Relaxed structures: CdSe

Shear strain was applied to CdSe between [001] and [110]. The strain is the decrease of the right angle between them, in hundredths of a radian. Only the atoms relaxed in the strained cells.

CdSe (F-43m), +0.75% shear strain between [001] and [110], relaxed in r2SCAN (GPAW):
{"group": "Cm", "cell": {"a": 7.476, "b": 4.332, "c": 4.332, "beta": 124.98}, "sites": [["Cd", "2a", 0.5, 0.5, 0.0011], ["Se", "2a", 0.25, 0, 0.7489]]}

CdSe (F-43m), +1.5% shear strain between [001] and [110], relaxed in r2SCAN (GPAW):
{"group": "Cm", "cell": {"a": 7.45, "b": 4.332, "c": 4.332, "beta": 124.69}, "sites": [["Cd", "2a", 0.5, 0.5, 0.0022], ["Se", "2a", 0.25, 0, 0.7478]]}

CdSe (F-43m), +2.25% shear strain between [001] and [110], relaxed in r2SCAN (GPAW):
{"group": "Cm", "cell": {"a": 7.423, "b": 4.332, "c": 4.332, "beta": 124.4}, "sites": [["Cd", "2a", 0.5, 0.5, 0.0033], ["Se", "2a", 0.25, 0, 0.7467]]}
